Crystal record: SrScFe4 (F-43m)

SrScFe4 was derived from SrHfFe4 (F-43m; itself made from DyFe2 by substitution) by replacing Hf by Sc.

VASP relaxed the cell in PBE, with PBE PAW potentials (Sc_sv, Fe, Sr_sv), a 450 eV cutoff, Gaussian smearing of 0.1 eV. A copy was also relaxed with the machine-learned potential MACE-MPA-0.

Computing times, on virtual CPUs of a shared server
Method | k-points | One run
PBE (VASP) | 9×9×9 | 4.2 min on 2 CPUs
MACE-MPA-0 | n/a | under 1 s on 1 CPU
One run is the wall time to compute the 6-atom cell from scratch, at fixed geometry with those k-points, plus any analysis of its bands, orbitals and charges, which differs between methods.

The density of states is a broadened average over interpolated bands, and can be 20% or more from the value at the Fermi level itself. Bulk SrScFe4 was computed with parallel spins. At its relaxed geometry under PBE, one antiparallel start ends about 160 meV per magnetic atom higher, and no other order was tried.

data_SrScFe4
_symmetry_space_group_name_H-M 'F-43m'
_symmetry_Int_Tables_number 216
_cell_length_a 7.262
_cell_length_b 7.262
_cell_length_c 7.262
_cell_angle_alpha 90
_cell_angle_beta 90
_cell_angle_gamma 90
loop_
_atom_site_label
_atom_site_fract_x
_atom_site_fract_y
_atom_site_fract_z
Fe1 0.126 0.126 0.626
Sr1 0.25 0.25 0.25
Sc1 0 0 0

Formation energy (eV/atom): PBE gives 0.246, MACE-MPA-0 gives 0.244
Spin moment per atom (μB): PBE gives 1.18
Volume per atom (Å³): PBE gives 15.96, MACE-MPA-0 gives 16.46
Bulk modulus (GPa): MACE-MPA-0 gives 84
Density of states at E_F (states/eV per atom): PBE gives 1.34

It has no band gap in PBE, and the states at the Fermi level are mainly Fe d.

At 0 K, MACE-MPA-0 finds no imaginary vibration in a supercell of 48 atoms. In PBE it is unstable against its elements.